Relaxed structures: ScN

In ScN, every Sc atom was replaced by Al, Ti or In. Each began in the structure of ScN, and the atoms and the lattice relaxed within its symmetry.

TiN (Fm-3m), held on the lattice of ScN, spin-polarized, relaxed in PBE (VASP):
{"group": "Fm-3m", "cell": {"a": 4.518}, "sites": [["N", "4b", 0, 0, 0.5], ["Ti", "4a", 0, 0, 0]]}
